Crystal record: NiNb2O6 (C2/m)

This crystal was modelled from CuV2O6 (P-1) by replacing Cu by Ni, then replacing V by Nb.

How was it computed?
We optimised the atoms and lattice with plane-wave PBEsol in our DFT code, keeping the symmetry. For comparison we relaxed it with the hybrid HSE06 (our DFT code).

Computing times, on virtual CPUs of a shared AMD EPYC server
Method | k-points | One run
PBEsol (our DFT code) | 8×8×4 | 52 s on 1 CPU
r2SCAN (our DFT code) | 8×8×4 | 45 s on 1 CPU
LC-ωPBE (VASP) | 5×5×2 | not given
HSE06 (our DFT code) | 6×6×3 | 94 s on 2 CPUs
PBEsol+DMFT (w2dynamics) | 10×10×6 | not given
One run is the wall time to compute the 9-atom cell from scratch, at fixed geometry with those k-points, plus any analysis of its bands, orbitals and charges, which differs between methods. Semilocal runs correct the energies, forces and stresses of HSE06 (our DFT code) for a coarse k-mesh, and a single run's time leaves them out. DMFT's k-points and times are for primitive cells, which can have fewer atoms, and one run covers its bands and all the iterations of its loop.

An atom moved by 1.1 Å as the cell relaxed, so its bonds may not be those that it was built with. The cell's proportions changed by 56% as it relaxed. A machine-learned potential finds that this structure, once disturbed, distorts and gains at least 12 meV per atom. The HSE06 k-mesh is coarse, which can put its gap about 0.05 eV off. Bulk NiNb2O6 was computed with parallel spins. At its relaxed geometry under PBEsol, the lower of two antiparallel starts ends within 15 meV per magnetic atom, so the true order is left open.

Where are the atoms?
data_NiNb2O6
_symmetry_space_group_name_H-M 'C2/m'
_symmetry_Int_Tables_number 12
_cell_length_a 9.755
_cell_length_b 3.7
_cell_length_c 6.507
_cell_angle_alpha 90
_cell_angle_beta 114.91
_cell_angle_gamma 90
loop_
_atom_site_label
_atom_site_fract_x
_atom_site_fract_y
_atom_site_fract_z
O1 0.0137 0 0.7119
O2 0.6466 0 0.0854
O3 0.3065 0 0.4353
Nb1 0.1831 0 0.6516
Ni1 0 0 0

What does the calculation predict?
Method | Band gap (eV) | Formation energy (eV/atom) | Spin moment per atom (μB) | Volume per atom (Å³)
PBEsol | 0.57 | −2.177 | 0.22 | 11.83
HSE06 | 4.21 | −2.434 | 0.22 | 12.12

In PBEsol the valence edge is mainly O p and Ni d; the conduction edge is mainly Ni d. LC-ωPBE typically makes a semiconductor's gap 4.5 eV too wide. The hybrid LC-ωPBE in the program VASP disagrees on the band gap, giving 9.39 eV. TASK in the program GPAW has no result, as it didn't converge within the allowed steps. Dynamical mean-field theory (PBEsol+DMFT in w2dynamics; U = 8.9 eV and J = 0.93 eV on Ni d; a static U of 8 eV on O p) describes the paramagnet at 600 K. Such results depend on U and J, and a gap is typically 0.6 eV off. The paramagnet is an insulator, whose states are 64% Ni d just below the gap and 5% just above. It has a gap of about 3.5 eV and unscreened d moments of up to 1.9 μB.

What has been measured?
A sample of this composition has been made, with a cell that fits Pbcn (Peña et al., 2020).

What is known of its stability?
At 0 K, PBEsol finds it unstable, with imaginary vibration at the zone centre (down to 137i cm⁻¹).